Trigonal VGaO2 from first principles

The starting structure is a calculated one from the Alexandria database (agm002776928).

How was it computed?
Structure relaxed by r2SCAN in the program VASP. Also run on that structure: RPA@r2SCAN (VASP). Relaxed separately: PBEsol (VASP) and the machine-learned potential MACE-MPA-0.

Computing times, on virtual CPUs of a shared Intel Xeon server
Method | k-points | One run
r2SCAN (VASP) | 16×16×16 | not given
PBEsol (VASP) | 16×16×16 | not given
r2SCAN+rVV10 (VASP) | 16×16×16 | not given
HSE06 (VASP) | 9×9×9 | not given
RPA@r2SCAN (VASP) | n/a | not given
MACE-MPA-0 | n/a | under 1 s on 1 CPU
PBEsol+DMFT (w2dynamics) | 16×16×16 | 5.7 min on 8 CPUs
One run is the wall time to compute the 4-atom cell from scratch, at fixed geometry with those k-points, plus any analysis of its bands, orbitals and charges, which differs between methods. The RPA's time for a cell covers about twenty starts of its program, on the primitive cell and several k-meshes, which count as one run. DMFT's k-points and times are for primitive cells, which can have fewer atoms, and one run covers its bands and all the iterations of its loop.

The RPA's numerical error is about 5 meV per atom in a crystal with a clear gap and 15 in one without, or at times three times that, so it doesn't resolve smaller differences. The Fermi velocity is from interpolated bands, which at times puts it 10 to 20% too low. The density of states is a broadened average over interpolated bands, and can be 20% or more from the value at the Fermi level itself.

Where are the atoms?
The crystal is trigonal, R-3m (No. 166, hexagonal axes), with a = 2.791 Å, c = 19.529 Å. Its sites are O 6c (0, 0, 0.1084); V 3b (0, 0, 1/2); Ga 3a (0, 0, 0).

What does the calculation predict?
Property | Method and value
Formation energy (eV/atom) | r2SCAN gives −1.905, PBEsol gives −1.833, RPA@r2SCAN gives −1.840
Volume per atom (Å³) | r2SCAN gives 10.98, PBEsol gives 10.76, MACE-MPA-0 gives 12.64
Bulk modulus (GPa) | MACE-MPA-0 gives 87
Density of states at E_F (states/eV per atom) | r2SCAN gives 0.65, PBEsol gives 0.63
Mean Fermi velocity (10⁵ m/s) | r2SCAN gives 3.0, PBEsol gives 3.1

It has no band gap in r2SCAN, and the states at the Fermi level are mainly V d. Dynamical mean-field theory (PBEsol+DMFT in w2dynamics; U = 5.8 eV and J = 0.64 eV on V d; a static U of 8 eV on O p) describes the paramagnet at 600 K. Such results depend on U and J, and some true Mott insulators stay metals. The paramagnet is a metal whose quasiparticles are damped, so its mass enhancement is rough. It has a mass enhancement of 2.4 and unscreened d moments of up to 1.0 μB.

What is known of its stability?
At 0 K, MACE-MPA-0 finds it unstable, with imaginary vibration in a supercell of 16 atoms (down to 43i cm⁻¹).